Relaxed structures: NbVN2

One point defect at a time was put into NbVN2: N vacancy (next to 2 Nb and 4 V); Nb-on-V antisite. The perfect cell has 32 atoms. Its lattice was held, and the atoms relaxed.

A neutral N vacancy (next to 2 Nb and 4 V) in NbVN2 (Pmma), 32-atom cell, relaxed in PBE (VASP):
{"group": "C2/m", "cell": {"a": 10.011, "b": 11.598, "c": 7.347, "beta": 132.94}, "sites": [["N", "2c", 0, 0, 0.5], ["N", "4e", 0.25, 0.25, 0], ["N", "4g", 0, 0.1257, 0], ["N", "4g", 0, 0.3757, 0], ["N", "4h", 0, 0.2485, 0.5], ["N", "4i", 0.2477, 0.5, 0.9913], ["N", "8j", 0.2499, 0.3751, 0.501], ["Nb", "4i", 0.0408, 0, 0.2487], ["Nb", "4i", 0.0418, 0.5, 0.2548], ["Nb", "8j", 0.0397, 0.2509, 0.2505], ["V", "8j", 0.2067, 0.1235, 0.7512], ["V", "8j", 0.2077, 0.3696, 0.751]]}

A neutral Nb-on-V antisite in NbVN2 (Pmma), 32-atom cell, relaxed in PBE (VASP):
{"group": "Fmm2", "cell": {"a": 10.756, "b": 11.598, "c": 10.011}, "sites": [["N", "8d", 0.1247, 0, 0.8754], ["N", "8d", 0.1272, 0, 0.3717], ["N", "16e", 0.1247, 0.1249, 0.1245], ["N", "16e", 0.1253, 0.2496, 0.375], ["N", "16e", 0.1273, 0.1277, 0.6269], ["Nb", "4a", 0, 0, 0.5435], ["Nb", "8c", 0, 0.1255, 0.7923], ["Nb", "8c", 0, 0.1258, 0.2882], ["Nb", "16e", 0.2489, 0.1252, 0.9599], ["V", "4a", 0, 0, 0.0434], ["V", "8b", 0.25, 0.25, 0.2068], ["V", "8c", 0, 0.2484, 0.0429], ["V", "8d", 0.2492, 0, 0.2066]]}
